Relaxed structures: Ru2GeSi

Hydrostatic pressure was applied to Ru2GeSi. The atoms and the lattice relaxed at each pressure.

Ru2GeSi (P21), at 1.5 GPa, relaxed in PBEsol (VASP):
{"group": "P2_1", "cell": {"a": 4.745, "b": 4.752, "c": 4.759, "beta": 90.95}, "sites": [["Ge", "2a", 0.337, 0.0898, 0.41], ["Ru", "2a", 0.1288, 0.6185, 0.3765], ["Ru", "2a", 0.3666, 0.8788, 0.885], ["Si", "2a", 0.1609, 0.4128, 0.9162]]}

Ru2GeSi (P21), at 3 GPa, relaxed in PBEsol (VASP):
{"group": "P2_1", "cell": {"a": 4.734, "b": 4.741, "c": 4.748, "beta": 90.95}, "sites": [["Ge", "2a", 0.3372, 0.09, 0.4097], ["Ru", "2a", 0.1293, 0.618, 0.3771], ["Ru", "2a", 0.366, 0.8794, 0.8855], ["Si", "2a", 0.1607, 0.4126, 0.9159]]}

Ru2GeSi (P21), at 4.5 GPa, relaxed in PBEsol (VASP):
{"group": "P2_1", "cell": {"a": 4.724, "b": 4.731, "c": 4.738, "beta": 90.94}, "sites": [["Ge", "2a", 0.3374, 0.0902, 0.4095], ["Ru", "2a", 0.1298, 0.6175, 0.3777], ["Ru", "2a", 0.3655, 0.88, 0.886], ["Si", "2a", 0.1604, 0.4123, 0.9157]]}
